Relaxed structures: BaCaMg4Bi4

In BaCaMg4Bi4, every Bi atom was replaced by P or As. Each began in the structure of BaCaMg4Bi4, and the atoms and the lattice relaxed within its symmetry.

BaCaMg4Bi4 (Cmme), relaxed in r2SCAN (VASP):
{"group": "Cmme", "cell": {"a": 6.467, "b": 14.962, "c": 12.878}, "sites": [["Ba", "4g", 0, 0.25, 0.3708], ["Bi", "8m", 0, 0.1225, 0.6295], ["Bi", "8m", 0, 0.1267, 0.1201], ["Ca", "4g", 0, 0.25, 0.8853], ["Mg", "4a", 0.25, 0, 0], ["Mg", "4b", 0.25, 0, 0.5], ["Mg", "8l", 0.25, 0, 0.2465]]}

BaCaMg4Bi4 (Cmme), relaxed in r2SCAN+D3(BJ) (VASP):
{"group": "Cmme", "cell": {"a": 6.415, "b": 14.843, "c": 12.769}, "sites": [["Ba", "4g", 0, 0.25, 0.3712], ["Bi", "8m", 0, 0.1233, 0.6297], ["Bi", "8m", 0, 0.1275, 0.12], ["Ca", "4g", 0, 0.25, 0.8832], ["Mg", "4a", 0.25, 0, 0], ["Mg", "4b", 0.25, 0, 0.5], ["Mg", "8l", 0.25, 0, 0.2462]]}

BaCaMg4P4 (Cmme), unstable to distortion according to a learned potential, relaxed in r2SCAN (VASP):
{"group": "Cmme", "cell": {"a": 5.895, "b": 13.169, "c": 11.775}, "sites": [["Ba", "4g", 0, 0.25, 0.3686], ["Ca", "4g", 0, 0.25, 0.8925], ["Mg", "4a", 0.25, 0, 0], ["Mg", "4b", 0.25, 0, 0.5], ["Mg", "8l", 0.25, 0, 0.2471], ["P", "8m", 0, 0.1113, 0.6288], ["P", "8m", 0, 0.1164, 0.1198]]}

BaCaMg4As4 (Cmme), unstable to distortion according to a learned potential, relaxed in r2SCAN (VASP):
{"group": "Cmme", "cell": {"a": 6.028, "b": 13.568, "c": 12.04}, "sites": [["As", "8m", 0, 0.1146, 0.6289], ["As", "8m", 0, 0.1194, 0.12], ["Ba", "4g", 0, 0.25, 0.369], ["Ca", "4g", 0, 0.25, 0.8911], ["Mg", "4a", 0.25, 0, 0], ["Mg", "4b", 0.25, 0, 0.5], ["Mg", "8l", 0.25, 0, 0.2471]]}

BaCaMg4As4 (Cmme), unstable to distortion according to a learned potential, relaxed in r2SCAN+D3(BJ) (VASP):
{"group": "Cmme", "cell": {"a": 5.985, "b": 13.445, "c": 11.947}, "sites": [["As", "8m", 0, 0.1157, 0.629], ["As", "8m", 0, 0.1205, 0.1201], ["Ba", "4g", 0, 0.25, 0.3697], ["Ca", "4g", 0, 0.25, 0.8885], ["Mg", "4a", 0.25, 0, 0], ["Mg", "4b", 0.25, 0, 0.5], ["Mg", "8l", 0.25, 0, 0.2468]]}
